Hexagonal Y3RhPd2Ga3 from first principles

Y3RhPd2Ga3 was modelled from Sc3RhPd2Ga3 (P-62m) by replacing Sc by Y.

r2SCAN: meta-GGA DFT (our DFT code), gave the structure
HSE06: hybrid DFT (our DFT code), at the r2SCAN geometry
PBEsol: plane-wave DFT (VASP), relaxed for itself
HISS+SOC: hybrid DFT (our DFT code), at the r2SCAN geometry

Computing times, on virtual CPUs of a shared AMD EPYC server
Method | k-points | One run
r2SCAN (our DFT code) | 5×5×9 | 57 s on 1 CPU
r2SCAN (GPAW) | 5×5×9 | not given
PBEsol (VASP) | 5×5×9 | not given
OFR2 (VASP) | 5×5×9 | not given
HSE06 (our DFT code) | 5×5×9 | 52 s on 6 CPUs
HISS+SOC (our DFT code) | 5×5×9 | 3.8 min on 16 CPUs
PBEsol+DMFT (w2dynamics) | 10×6×6 | not given
One run is the wall time to compute the 9-atom cell from scratch, at fixed geometry with those k-points, plus any analysis of its bands, orbitals and charges, which differs between methods. DMFT's k-points and times are for primitive cells, which can have fewer atoms, and one run covers its bands and all the iterations of its loop.

HSE06 tends to make a metal's bands too wide and its moments too large, so a GGA is often nearer to measurement. HISS+SOC tends to make a metal's bands too wide and its moments too large, so a GGA is often nearer to measurement. HISS is a doubly range-separated hybrid on PBE, with exact exchange only at middle range. The density of states is a broadened average over interpolated bands, and can be 20% or more from the value at the Fermi level itself.

Method | Formation energy (eV/atom) | Volume per atom (Å³) | Density of states at E_F (states/eV per atom)
r2SCAN | −0.935 | 19.41 | 0.67
HSE06 | n/a | n/a | 0.57
PBEsol | −0.897 | 18.89 | 0.70
HISS+SOC | n/a | n/a | 0.54

It has no band gap in r2SCAN. It has none in HSE06 or HISS+SOC either. Dynamical mean-field theory (PBEsol+DMFT in w2dynamics; U = 4.5 eV and J = 0.67 eV on Rh d) describes the paramagnet at 600 K. Such results depend on U and J. The paramagnet is a Fermi liquid. It has a mass enhancement of 1.0 and no large unscreened d moment.

At 0 K, the machine-learned potential PET-OMAD-S finds it unstable, with imaginary vibration in a supercell of 18 atoms (down to 50i cm⁻¹).

The crystal is hexagonal (P-62m). Its primitive cell in POSCAR format:
Y3RhPd2Ga3
1.0
7.258 0 0
-3.629 6.2856 0
0 0 3.829
Y Ga Rh Pd
3 3 1 2
Direct
0 0.5938 0
0.5938 0 0
0.4062 0.4062 0
0 0.2448 0.5
0.2448 0 0.5
0.7552 0.7552 0.5
0 0 0
0.6667 0.3333 0.5
0.3333 0.6667 0.5